Relaxed structures: Sc6Te2Se

In Sc6Te2Se, a fraction x of the Te atoms was replaced by S. Every composition used one cell of 9 atoms with 2 of these sites, and the atoms and the lattice relaxed.

Sc6Te2Se (C2/m), relaxed in PBEsol (VASP):
{"group": "C2/m", "cell": {"a": 11.313, "b": 3.825, "c": 9.166, "beta": 93.13}, "sites": [["Sc", "4i", 0.0476, 0, 0.2857], ["Sc", "4i", 0.1364, 0.5, 0.5433], ["Sc", "4i", 0.1439, 0.5, 0.9404], ["Se", "2a", 0, 0, 0], ["Te", "4i", 0.2478, 0.5, 0.2546]]}

Sc6S2Se (C2/m), relaxed in PBEsol (VASP):
{"group": "C2/m", "cell": {"a": 11.984, "b": 3.514, "c": 8.204, "beta": 92.43}, "sites": [["S", "4i", 0.2315, 0.5, 0.7511], ["Sc", "4i", 0.0727, 0, 0.7077], ["Sc", "4i", 0.1514, 0.5, 0.4284], ["Sc", "4i", 0.1563, 0.5, 0.0589], ["Se", "2a", 0, 0, 0]]}
